Relaxed structures: Te2Se

In Te2Se, one Se atom in 16 was replaced by P, Sb or Bi. All runs used one cell of 48 atoms, in which the atoms and the lattice relaxed.

Te2Se (R3m), relaxed in r2SCAN+D3(BJ):
{"group": "R3m", "cell": {"a": 4.063, "c": 19.571}, "sites": [["Se", "3a", 0, 0, 0.5104], ["Te", "3a", 0, 0, 0.7621], ["Te", "3a", 0, 0, 0.9998]]}

Te2Se (R3m), relaxed in rVV10:
{"group": "R3m", "cell": {"a": 4.159, "c": 19.355}, "sites": [["Se", "3a", 0, 0, 0.4866], ["Te", "3a", 0, 0, 0.0033], ["Te", "3a", 0, 0, 0.2379]]}

P substituting for Se in Te2Se (R3m), 1 in 16, relaxed in r2SCAN+D3(BJ):
{"group": "R3m", "cell": {"a": 16.204, "c": 19.484}, "sites": [["P", "3a", 0, 0, 0.2544], ["Se", "9b", 0.0843, 0.1686, 0.9281], ["Se", "9b", 0.1675, 0.3351, 0.5943], ["Se", "9b", 0.1684, 0.0842, 0.5947], ["Se", "18c", 0.0868, 0.4188, 0.9283], ["Te", "3a", 0, 0, 0.5139], ["Te", "3a", 0, 0, 0.7492], ["Te", "9b", 0.0789, 0.1578, 0.1803], ["Te", "9b", 0.0833, 0.1666, 0.4173], ["Te", "9b", 0.1669, 0.3338, 0.8461], ["Te", "9b", 0.167, 0.0835, 0.0815], ["Te", "9b", 0.1683, 0.0841, 0.8457], ["Te", "9b", 0.1684, 0.3369, 0.0808], ["Te", "18c", 0.0831, 0.4163, 0.4158], ["Te", "18c", 0.0839, 0.4148, 0.1778]]}

P substituting for Se in Te2Se (R3m), 1 in 16, relaxed in rVV10:
{"group": "R3m", "cell": {"a": 16.649, "c": 19.089}, "sites": [["P", "3a", 0, 0, 0.2581], ["Se", "9b", 0.0838, 0.1677, 0.931], ["Se", "9b", 0.1677, 0.3353, 0.598], ["Se", "9b", 0.1686, 0.0843, 0.5983], ["Se", "18c", 0.0852, 0.4171, 0.9318], ["Te", "3a", 0, 0, 0.5129], ["Te", "3a", 0, 0, 0.7453], ["Te", "9b", 0, 0.5, 0.5124], ["Te", "9b", 0.0786, 0.1573, 0.1814], ["Te", "9b", 0.0831, 0.1661, 0.4136], ["Te", "9b", 0.1666, 0.0833, 0.0783], ["Te", "9b", 0.1683, 0.3365, 0.0776], ["Te", "9b", 0.1683, 0.0842, 0.8451], ["Te", "18c", 0, 0.2507, 0.7452], ["Te", "18c", 0.0839, 0.4145, 0.1782]]}

Sb substituting for Se in Te2Se (R3m), 1 in 16, relaxed in r2SCAN+D3(BJ):
{"group": "R3m", "cell": {"a": 16.257, "c": 19.536}, "sites": [["Sb", "3a", 0, 0, 0.2746], ["Se", "9b", 0.0832, 0.1664, 0.9275], ["Se", "9b", 0.1667, 0.0834, 0.5933], ["Se", "9b", 0.1675, 0.335, 0.5938], ["Se", "18c", 0.0005, 0.2502, 0.2608], ["Te", "3a", 0, 0, 0.5124], ["Te", "3a", 0, 0, 0.7495], ["Te", "9b", 0.0003, 0.5001, 0.5109], ["Te", "9b", 0.0824, 0.1648, 0.1807], ["Te", "9b", 0.0841, 0.1681, 0.4158], ["Te", "9b", 0.166, 0.083, 0.0837], ["Te", "9b", 0.167, 0.0835, 0.8462], ["Te", "9b", 0.1709, 0.3418, 0.0793], ["Te", "18c", 0.0005, 0.2504, 0.7493], ["Te", "18c", 0.0835, 0.4153, 0.1775]]}

Sb substituting for Se in Te2Se (R3m), 1 in 16, relaxed in rVV10:
{"group": "R3m", "cell": {"a": 16.652, "c": 19.322}, "sites": [["Sb", "3a", 0, 0, 0.2767], ["Se", "9b", 0.0834, 0.1668, 0.9307], ["Se", "9b", 0.1672, 0.0836, 0.5965], ["Se", "9b", 0.1674, 0.3348, 0.597], ["Se", "18c", 0.0003, 0.2507, 0.2636], ["Te", "3a", 0, 0, 0.5128], ["Te", "3a", 0, 0, 0.747], ["Te", "9b", 0.001, 0.5005, 0.5109], ["Te", "9b", 0.0825, 0.1649, 0.1799], ["Te", "9b", 0.0838, 0.1676, 0.413], ["Te", "9b", 0.1663, 0.0831, 0.0805], ["Te", "9b", 0.1671, 0.0835, 0.8463], ["Te", "9b", 0.1715, 0.3431, 0.0755], ["Te", "18c", 0.0002, 0.25, 0.7464], ["Te", "18c", 0.0833, 0.4149, 0.1779]]}

Bi substituting for Se in Te2Se (R3m), 1 in 16, relaxed in r2SCAN+D3(BJ):
{"group": "R3m", "cell": {"a": 16.276, "c": 19.543}, "sites": [["Bi", "3a", 0, 0, 0.2815], ["Se", "9b", 0.083, 0.166, 0.9272], ["Se", "9b", 0.1663, 0.0831, 0.5928], ["Se", "9b", 0.1677, 0.3353, 0.5936], ["Se", "18c", 0.0012, 0.2515, 0.2604], ["Te", "3a", 0, 0, 0.5118], ["Te", "3a", 0, 0, 0.7496], ["Te", "9b", 0.0006, 0.5003, 0.5102], ["Te", "9b", 0.0828, 0.1655, 0.181], ["Te", "9b", 0.0843, 0.1686, 0.4153], ["Te", "9b", 0.1655, 0.0827, 0.0843], ["Te", "9b", 0.1669, 0.0834, 0.8463], ["Te", "9b", 0.1714, 0.3429, 0.079], ["Te", "18c", 0.0007, 0.2505, 0.7493], ["Te", "18c", 0.0835, 0.4149, 0.1775]]}

Bi substituting for Se in Te2Se (R3m), 1 in 16, relaxed in rVV10:
{"group": "R3m", "cell": {"a": 16.675, "c": 19.33}, "sites": [["Bi", "3a", 0, 0, 0.2826], ["Se", "9b", 0.0834, 0.1668, 0.9304], ["Se", "9b", 0.1669, 0.0834, 0.5964], ["Se", "9b", 0.1675, 0.335, 0.5969], ["Se", "18c", 0.0008, 0.2514, 0.2631], ["Te", "3a", 0, 0, 0.513], ["Te", "3a", 0, 0, 0.7471], ["Te", "9b", 0.0012, 0.5006, 0.5104], ["Te", "9b", 0.0829, 0.1658, 0.1794], ["Te", "9b", 0.0841, 0.1682, 0.413], ["Te", "9b", 0.166, 0.083, 0.0808], ["Te", "9b", 0.1671, 0.0835, 0.8464], ["Te", "9b", 0.1726, 0.3451, 0.0749], ["Te", "18c", 0.0002, 0.2502, 0.7466], ["Te", "18c", 0.0832, 0.4146, 0.1781]]}
